Relaxed structures: ZrN

In ZrN, one Zr atom in 16 was replaced by Fe, Pd or Re. All runs used one cell of 32 atoms, in which the atoms and the lattice relaxed.

ZrN (Fm-3m), relaxed in r2SCAN+rVV10:
{"group": "Fm-3m", "cell": {"a": 4.577}, "sites": [["N", "4b", 0, 0, 0.5], ["Zr", "4a", 0, 0, 0]]}

Fe substituting for Zr in ZrN (Fm-3m), 1 in 16, spin-polarized, relaxed in r2SCAN:
{"group": "Im-3m", "cell": {"a": 9.144}, "sites": [["Fe", "2a", 0, 0, 0], ["N", "8c", 0.25, 0.25, 0.25], ["N", "12d", 0, 0.25, 0.5], ["N", "12e", 0, 0, 0.251], ["Zr", "6b", 0, 0, 0.5], ["Zr", "24h", 0, 0.2483, 0.2483]]}

Fe substituting for Zr in ZrN (Fm-3m), 1 in 16, spin-polarized, relaxed in PBEsol:
{"group": "Im-3m", "cell": {"a": 9.076}, "sites": [["Fe", "2a", 0, 0, 0], ["N", "8c", 0.25, 0.25, 0.25], ["N", "12d", 0, 0.25, 0.5], ["N", "12e", 0, 0, 0.2507], ["Zr", "6b", 0, 0, 0.5], ["Zr", "24h", 0, 0.2483, 0.2483]]}

Fe substituting for Zr in ZrN (Fm-3m), 1 in 16, spin-polarized, relaxed in r2SCAN+rVV10:
{"group": "Im-3m", "cell": {"a": 9.126}, "sites": [["Fe", "2a", 0, 0, 0], ["N", "8c", 0.25, 0.25, 0.25], ["N", "12d", 0, 0.25, 0.5], ["N", "12e", 0, 0, 0.2507], ["Zr", "6b", 0, 0, 0.5], ["Zr", "24h", 0, 0.2484, 0.2484]]}

Pd substituting for Zr in ZrN (Fm-3m), 1 in 16, relaxed in r2SCAN:
{"group": "Fmm2", "cell": {"a": 9.176, "b": 13.003, "c": 13.041}, "sites": [["N", "8b", 0.25, 0.25, 0.2481], ["N", "8b", 0.25, 0.25, 0.4993], ["N", "8c", 0, 0.1246, 0.3738], ["N", "8c", 0, 0.1249, 0.6239], ["N", "8c", 0, 0.1292, 0.8672], ["N", "8c", 0, 0.1391, 0.1299], ["N", "8d", 0.2384, 0, 0.4948], ["N", "8d", 0.2498, 0, 0.2491], ["Pd", "4a", 0, 0, 0.047], ["Zr", "4a", 0, 0, 0.2525], ["Zr", "4a", 0, 0, 0.5006], ["Zr", "4a", 0, 0, 0.7518], ["Zr", "8c", 0, 0.2487, 0.9979], ["Zr", "8c", 0, 0.2497, 0.7498], ["Zr", "16e", 0.2474, 0.1233, 0.8751], ["Zr", "16e", 0.2484, 0.1236, 0.1225]]}

Pd substituting for Zr in ZrN (Fm-3m), 1 in 16, relaxed in PBEsol:
{"group": "Fmm2", "cell": {"a": 9.106, "b": 12.892, "c": 12.951}, "sites": [["N", "8b", 0.25, 0.25, 0.2481], ["N", "8b", 0.25, 0.25, 0.4992], ["N", "8c", 0, 0.1246, 0.3741], ["N", "8c", 0, 0.1252, 0.6238], ["N", "8c", 0, 0.1287, 0.8674], ["N", "8c", 0, 0.1373, 0.13], ["N", "8d", 0.2397, 0, 0.495], ["N", "8d", 0.2496, 0, 0.249], ["Pd", "4a", 0, 0, 0.0454], ["Zr", "4a", 0, 0, 0.2525], ["Zr", "4a", 0, 0, 0.5008], ["Zr", "4a", 0, 0, 0.7514], ["Zr", "8c", 0, 0.2485, 0.9981], ["Zr", "8c", 0, 0.2498, 0.7498], ["Zr", "16e", 0.2476, 0.1235, 0.875], ["Zr", "16e", 0.2487, 0.1239, 0.1227]]}

Pd substituting for Zr in ZrN (Fm-3m), 1 in 16, relaxed in r2SCAN+rVV10:
{"group": "Fmm2", "cell": {"a": 9.157, "b": 12.975, "c": 13.013}, "sites": [["N", "8b", 0.25, 0.25, 0.2481], ["N", "8b", 0.25, 0.25, 0.4992], ["N", "8c", 0, 0.1245, 0.3738], ["N", "8c", 0, 0.125, 0.6239], ["N", "8c", 0, 0.129, 0.8674], ["N", "8c", 0, 0.1387, 0.13], ["N", "8d", 0.2386, 0, 0.4949], ["N", "8d", 0.2498, 0, 0.2491], ["Pd", "4a", 0, 0, 0.0461], ["Zr", "4a", 0, 0, 0.2521], ["Zr", "4a", 0, 0, 0.5005], ["Zr", "4a", 0, 0, 0.7517], ["Zr", "8c", 0, 0.2486, 0.9981], ["Zr", "8c", 0, 0.2496, 0.7499], ["Zr", "16e", 0.2475, 0.1233, 0.8751], ["Zr", "16e", 0.2484, 0.1236, 0.1225]]}

Pd substituting for Zr in ZrN (Fm-3m), 1 in 16, relaxed in HSE06:
{"group": "Fmm2", "cell": {"a": 9.132, "b": 12.938, "c": 12.971}, "sites": [["N", "8b", 0.25, 0.25, 0.248], ["N", "8b", 0.25, 0.25, 0.4992], ["N", "8c", 0, 0.1246, 0.3739], ["N", "8c", 0, 0.1251, 0.6239], ["N", "8c", 0, 0.1294, 0.8669], ["N", "8c", 0, 0.1387, 0.1306], ["N", "8d", 0.2378, 0, 0.4952], ["N", "8d", 0.2497, 0, 0.249], ["Pd", "4a", 0, 0, 0.0461], ["Zr", "4a", 0, 0, 0.2522], ["Zr", "4a", 0, 0, 0.5002], ["Zr", "4a", 0, 0, 0.7514], ["Zr", "8c", 0, 0.2487, 0.9981], ["Zr", "8c", 0, 0.2496, 0.7498], ["Zr", "16e", 0.2476, 0.1234, 0.875], ["Zr", "16e", 0.2484, 0.1237, 0.1225]]}

Re substituting for Zr in ZrN (Fm-3m), 1 in 16, relaxed in r2SCAN:
{"group": "Im-3m", "cell": {"a": 9.134}, "sites": [["N", "8c", 0.25, 0.25, 0.25], ["N", "12d", 0, 0.25, 0.5], ["N", "12e", 0, 0, 0.2498], ["Re", "2a", 0, 0, 0], ["Zr", "6b", 0, 0, 0.5], ["Zr", "24h", 0, 0.2496, 0.2496]]}

Re substituting for Zr in ZrN (Fm-3m), 1 in 16, relaxed in PBEsol:
{"group": "Im-3m", "cell": {"a": 9.065}, "sites": [["N", "8c", 0.25, 0.25, 0.25], ["N", "12d", 0, 0.25, 0.5], ["N", "12e", 0, 0, 0.2482], ["Re", "2a", 0, 0, 0], ["Zr", "6b", 0, 0, 0.5], ["Zr", "24h", 0, 0.2496, 0.2496]]}

Re substituting for Zr in ZrN (Fm-3m), 1 in 16, relaxed in r2SCAN+rVV10:
{"group": "Im-3m", "cell": {"a": 9.115}, "sites": [["N", "8c", 0.25, 0.25, 0.25], ["N", "12d", 0, 0.25, 0.5], ["N", "12e", 0, 0, 0.2497], ["Re", "2a", 0, 0, 0], ["Zr", "6b", 0, 0, 0.5], ["Zr", "24h", 0, 0.2496, 0.2496]]}

Re substituting for Zr in ZrN (Fm-3m), 1 in 16, relaxed in HSE06:
{"group": "Im-3m", "cell": {"a": 9.085}, "sites": [["N", "8c", 0.25, 0.25, 0.25], ["N", "12d", 0, 0.25, 0.5], ["N", "12e", 0, 0, 0.251], ["Re", "2a", 0, 0, 0], ["Zr", "6b", 0, 0, 0.5], ["Zr", "24h", 0, 0.2496, 0.2496]]}
